Crystal record: Hf2CrPt (P4/mmm)

The starting structure is a calculated one from the Alexandria database (agm001119627).

Structure relaxed by r2SCAN in our DFT code. Relaxed separately: the hybrid HSE06 (our DFT code), PBEsol (our DFT code) and the machine-learned potential SevenNet-0.

Computing times, on virtual CPUs of a shared AMD EPYC server
Method | k-points | One run
r2SCAN (our DFT code) | 12×12×6 | 87 s on 1 CPU
r2SCAN (VASP) | 12×12×6 | not given
PBEsol (our DFT code) | 12×12×6 | 56 s on 1 CPU
r2SCAN+SOC (VASP) | 12×12×6 | not given
r2SCAN+rVV10 (VASP) | 12×12×6 | not given
OFR2 (VASP) | 12×12×6 | not given
HSE06 (our DFT code) | 10×10×5 | 51 s on 8 CPUs
SevenNet-0 | n/a | under 1 s on 1 CPU
PBEsol+DMFT (w2dynamics) | 16×16×8 | not given
One run is the wall time to compute the 4-atom cell from scratch, at fixed geometry with those k-points, plus any analysis of its bands, orbitals and charges, which differs between methods. DMFT's k-points and times are for primitive cells, which can have fewer atoms, and one run covers its bands and all the iterations of its loop.

r2SCAN: This metal's shear constants change too much with the k-mesh or smearing to give. r2SCAN tends to overstate a metal's moments. HSE06 tends to make a metal's bands too wide and its moments too large, so a GGA is often nearer to measurement. The density of states is a broadened average over interpolated bands, and can be 20% or more from the value at the Fermi level itself. The spins were started parallel, and another order may lie lower.

data_Hf2CrPt
_symmetry_space_group_name_H-M 'P4/mmm'
_symmetry_Int_Tables_number 123
_cell_length_a 3.285
_cell_length_b 3.285
_cell_length_c 6.403
_cell_angle_alpha 90
_cell_angle_beta 90
_cell_angle_gamma 90
loop_
_atom_site_label
_atom_site_fract_x
_atom_site_fract_y
_atom_site_fract_z
Cr1 0.5 0.5 0
Hf1 0 0 0.2419
Pt1 0.5 0.5 0.5

Property | r2SCAN | HSE06 | PBEsol | SevenNet-0
Formation energy (eV/atom) | −0.508 | −0.419 | −0.498 | −0.652
Spin moment per atom (μB) | 0.20 | 0.26 | 0.12 | n/a
Volume per atom (Å³) | 17.27 | 17.68 | 16.74 | 17.48
Bulk modulus (GPa) | 162 | 140 | 179 | 173
Density of states at E_F (states/eV per atom) | 0.66 | 0.57 | 0.72 | n/a
Shear modulus (GPa) | n/a | n/a | 68 | 40
Debye temperature from elasticity (K) | n/a | n/a | 278 | 217
Highest phonon at Γ (cm⁻¹) | n/a | 231 | 226 | 199

It has no band gap in r2SCAN, and the states at the Fermi level are mainly Cr d and Hf d. It has none in HSE06 either. RPA@PBEsol in the program VASP has no result, as its orbitals don't keep the cell's spin state. Dynamical mean-field theory (PBEsol+DMFT in w2dynamics; U = 4.5 eV and J = 0.7 eV on Cr d) describes the paramagnet at 600 K. Such results depend on U and J. The paramagnet is a Fermi liquid. It has a mass enhancement of 1.4 and no large unscreened d moment.

At 0 K, PBEsol finds no imaginary vibration at the zone centre.